Relaxed structures: ScAg2Al

In ScAg2Al, every Ag atom was replaced by Cu, Pd or Au. Each began in the structure of ScAg2Al, and the atoms and the lattice relaxed within its symmetry.

ScPd2Al (Fm-3m), held on the lattice of ScAg2Al, relaxed in PBEsol (VASP):
{"group": "Fm-3m", "cell": {"a": 6.511}, "sites": [["Al", "4a", 0, 0, 0], ["Pd", "8c", 0.25, 0.25, 0.25], ["Sc", "4b", 0, 0, 0.5]]}

ScPd2Al (Fm-3m), held on the lattice of ScAg2Al, relaxed in LDA (GPAW):
{"group": "Fm-3m", "cell": {"a": 6.439}, "sites": [["Al", "4a", 0, 0, 0], ["Pd", "8c", 0.25, 0.25, 0.25], ["Sc", "4b", 0, 0, 0.5]]}
